Relaxed structures: HfRh4NiZn2

In HfRh4NiZn2, one Zn atom in 8 (14-fold site) was replaced by Ga or In. All runs used one cell of 32 atoms, in which the atoms and the lattice relaxed.

HfRh4NiZn2 (P4/mmm), spin-polarized, relaxed in PBEsol:
{"group": "P4/mmm", "cell": {"a": 4.271, "c": 6.036}, "sites": [["Hf", "1a", 0, 0, 0], ["Ni", "1d", 0.5, 0.5, 0.5], ["Rh", "4i", 0, 0.5, 0.2651], ["Zn", "1b", 0, 0, 0.5], ["Zn", "1c", 0.5, 0.5, 0]]}

Ga substituting for Zn (14-fold site) in HfRh4NiZn2 (P4/mmm), 1 in 8, spin-polarized, relaxed in PBEsol:
{"group": "I4/mmm", "cell": {"a": 8.557, "c": 12.037}, "sites": [["Ga", "2a", 0, 0, 0], ["Hf", "8h", 0.2482, 0.2482, 0.5], ["Ni", "4d", 0, 0.5, 0.25], ["Ni", "4e", 0, 0, 0.2518], ["Rh", "16n", 0, 0.2482, 0.1315], ["Rh", "16n", 0, 0.2508, 0.3668], ["Zn", "2b", 0, 0, 0.5], ["Zn", "4c", 0, 0.5, 0], ["Zn", "8f", 0.25, 0.25, 0.25]]}

Ga substituting for Zn (14-fold site) in HfRh4NiZn2 (P4/mmm), 1 in 8, spin-polarized, relaxed in r2SCAN:
{"group": "I4/mmm", "cell": {"a": 8.587, "c": 12.142}, "sites": [["Ga", "2a", 0, 0, 0], ["Hf", "8h", 0.2483, 0.2483, 0.5], ["Ni", "4d", 0, 0.5, 0.25], ["Ni", "4e", 0, 0, 0.2516], ["Rh", "16n", 0, 0.2483, 0.1308], ["Rh", "16n", 0, 0.2507, 0.3674], ["Zn", "2b", 0, 0, 0.5], ["Zn", "4c", 0, 0.5, 0], ["Zn", "8f", 0.25, 0.25, 0.25]]}

In substituting for Zn (14-fold site) in HfRh4NiZn2 (P4/mmm), 1 in 8, spin-polarized, relaxed in PBEsol:
{"group": "I4/mmm", "cell": {"a": 8.602, "c": 12.057}, "sites": [["Hf", "8h", 0.2468, 0.2468, 0.5], ["In", "2a", 0, 0, 0], ["Ni", "4d", 0, 0.5, 0.25], ["Ni", "4e", 0, 0, 0.2496], ["Rh", "16n", 0, 0.2489, 0.3672], ["Rh", "16n", 0, 0.2555, 0.1339], ["Zn", "2b", 0, 0, 0.5], ["Zn", "4c", 0, 0.5, 0], ["Zn", "8f", 0.25, 0.25, 0.25]]}

In substituting for Zn (14-fold site) in HfRh4NiZn2 (P4/mmm), 1 in 8, spin-polarized, relaxed in r2SCAN:
{"group": "I4/mmm", "cell": {"a": 8.63, "c": 12.171}, "sites": [["Hf", "8h", 0.2466, 0.2466, 0.5], ["In", "2a", 0, 0, 0], ["Ni", "4d", 0, 0.5, 0.25], ["Ni", "4e", 0, 0, 0.25], ["Rh", "16n", 0, 0.249, 0.3677], ["Rh", "16n", 0, 0.2553, 0.1332], ["Zn", "2b", 0, 0, 0.5], ["Zn", "4c", 0, 0.5, 0], ["Zn", "8f", 0.25, 0.25, 0.25]]}
